Relaxed structures: KLaHfNbO6

In KLaHfNbO6 at 2.5 GPa, every Hf atom was replaced by Ti, Sn or Pb. Each began in the structure of KLaHfNbO6, and the atoms and the lattice relaxed at 2.5 GPa within its symmetry.

KLaHfNbO6 (F-43m), at 2.5 GPa, relaxed in PBEsol (VASP):
{"group": "F-43m", "cell": {"a": 8.053}, "sites": [["Hf", "4b", 0, 0, 0.5], ["K", "4c", 0.25, 0.25, 0.25], ["La", "4d", 0.25, 0.25, 0.75], ["Nb", "4a", 0, 0, 0], ["O", "24f", 0, 0, 0.2467]]}
